Relaxed structures: MnCoNi2

Superlattices of MnCoNi2 and MoCoNi2 were built with (001) interfaces. Each has n planes of Mn and then n of Mo, and n was varied. Each stands free: its atoms and lattice relaxed, so the two kinds of layer share one in-plane lattice. The two pure crystals are given unstrained, in the same structure.

MnCoNi2 (P4/mmm), spin-polarized, relaxed in TM (VASP):
{"group": "P4/mmm", "cell": {"a": 3.481, "c": 3.566}, "sites": [["Co", "1c", 0.5, 0.5, 0], ["Mn", "1a", 0, 0, 0], ["Ni", "2e", 0, 0.5, 0.5]]}

MnCoNi2 (P4/mmm), spin-polarized, relaxed in SCAN+rVV10 (VASP) (doubtful):
{"group": "P4/mmm", "cell": {"a": 3.629, "c": 3.404}, "sites": [["Co", "1c", 0.5, 0.5, 0], ["Mn", "1a", 0, 0, 0], ["Ni", "2e", 0, 0.5, 0.5]]}

MnMoCo2Ni4 (P4/mmm), 1 + 1 superlattice, spin-polarized, relaxed in SCAN+rVV10 (VASP) (doubtful):
{"group": "P4/mmm", "cell": {"a": 3.513, "c": 7.262}, "sites": [["Co", "1c", 0.5, 0.5, 0], ["Co", "1d", 0.5, 0.5, 0.5], ["Mn", "1b", 0, 0, 0.5], ["Mo", "1a", 0, 0, 0], ["Ni", "4i", 0, 0.5, 0.2497]]}

MnMoCo2Ni4 (P4/mmm), 2 + 2 superlattice, spin-polarized, relaxed in PBEsol (VASP):
{"group": "P4/mmm", "cell": {"a": 3.487, "c": 14.503}, "sites": [["Co", "2h", 0.5, 0.5, 0.1244], ["Co", "2h", 0.5, 0.5, 0.376], ["Mn", "2g", 0, 0, 0.3801], ["Mo", "2g", 0, 0, 0.1308], ["Ni", "2e", 0, 0.5, 0.5], ["Ni", "2f", 0, 0.5, 0], ["Ni", "4i", 0, 0.5, 0.2534]]}
